Orthorhombic Hf3Ti2C5 from first principles

This crystal was modelled from Hf3Ta2C5 (Immm; itself made from HfC by substitution) by replacing Ta by Ti.

How was it computed?
PBEsol: plane-wave DFT (VASP), gave the structure
PET-OMat-S: machine-learned potential, relaxed for itself

Computing times, on virtual CPUs of a shared server
Method | k-points | One run
PBEsol (VASP) | 9×9×9 | not given
TPSS (Quantum ESPRESSO) | 9×9×9 | 10 min on 12 CPUs
PET-OMat-S | n/a | under 1 s on 1 CPU
One run is the wall time to compute the 10-atom cell from scratch, at fixed geometry with those k-points, plus any analysis of its bands, orbitals and charges, which differs between methods.

The density of states is a broadened average over interpolated bands, and can be 20% or more from the value at the Fermi level itself. The formation energy's elemental references include diamond-cubic C.

Where are the atoms?
data_Hf3Ti2C5
_symmetry_space_group_name_H-M 'Immm'
_symmetry_Int_Tables_number 71
_cell_length_a 3.176
_cell_length_b 4.505
_cell_length_c 15.848
_cell_angle_alpha 90
_cell_angle_beta 90
_cell_angle_gamma 90
loop_
_atom_site_label
_atom_site_fract_x
_atom_site_fract_y
_atom_site_fract_z
C1 0 0.5 0.2048
C2 0.5 0 0.1045
C3 0 0.5 0
Hf1 0 0 0.3963
Hf2 0 0 0
Ti1 0 0 0.2016

What is known of its stability?
At 0 K, PET-OMat-S finds no imaginary vibration in a supercell of 80 atoms.

What does the calculation predict?
Property | PBEsol | PET-OMat-S
Formation energy (eV/atom) | −0.941 | −0.908
Volume per atom (Å³) | 11.34 | 11.65
Bulk modulus (GPa) | n/a | 233
Density of states within 0.4 eV of E_F (states/eV per atom) | 0.16 | n/a

It has no band gap in PBEsol.